Relaxed structures: Ta2WN3

A uniaxial stress strained Ta2WN3 along [0001]. Positive strain is tensile. The atoms and the rest of the lattice relaxed, so that the only stress is the imposed one.

Ta2WN3 (P-6), relaxed in PBE (VASP):
{"group": "P-6", "cell": {"a": 5.198, "c": 2.918}, "sites": [["N", "3j", 0.0579, 0.331, 0], ["Ta", "1d", "1/3", "2/3", 0.5], ["Ta", "1e", "2/3", "1/3", 0], ["W", "1b", 0, 0, 0.5]]}

Ta2WN3 (P-6), -0.75% uniaxial strain along [0001], relaxed in PBE (VASP):
{"group": "P-6", "cell": {"a": 5.209, "c": 2.896}, "sites": [["N", "3j", 0.0575, 0.331, 0], ["Ta", "1d", "1/3", "2/3", 0.5], ["Ta", "1e", "2/3", "1/3", 0], ["W", "1b", 0, 0, 0.5]]}

Ta2WN3 (P-6), -1.5% uniaxial strain along [0001], relaxed in PBE (VASP):
{"group": "P-6", "cell": {"a": 5.22, "c": 2.874}, "sites": [["N", "3j", 0.0572, 0.331, 0], ["Ta", "1d", "1/3", "2/3", 0.5], ["Ta", "1e", "2/3", "1/3", 0], ["W", "1b", 0, 0, 0.5]]}

Ta2WN3 (P-6), -2.25% uniaxial strain along [0001], relaxed in PBE (VASP):
{"group": "P-6", "cell": {"a": 5.231, "c": 2.852}, "sites": [["N", "3j", 0.0567, 0.3309, 0], ["Ta", "1d", "1/3", "2/3", 0.5], ["Ta", "1e", "2/3", "1/3", 0], ["W", "1b", 0, 0, 0.5]]}

Ta2WN3 (P-6), -2.25% uniaxial strain along [0001], other dimensions held, relaxed in PBE (VASP):
{"group": "P-6", "cell": {"a": 5.198, "c": 2.852}, "sites": [["N", "3j", 0.0576, 0.3309, 0], ["Ta", "1d", "1/3", "2/3", 0.5], ["Ta", "1e", "2/3", "1/3", 0], ["W", "1b", 0, 0, 0.5]]}
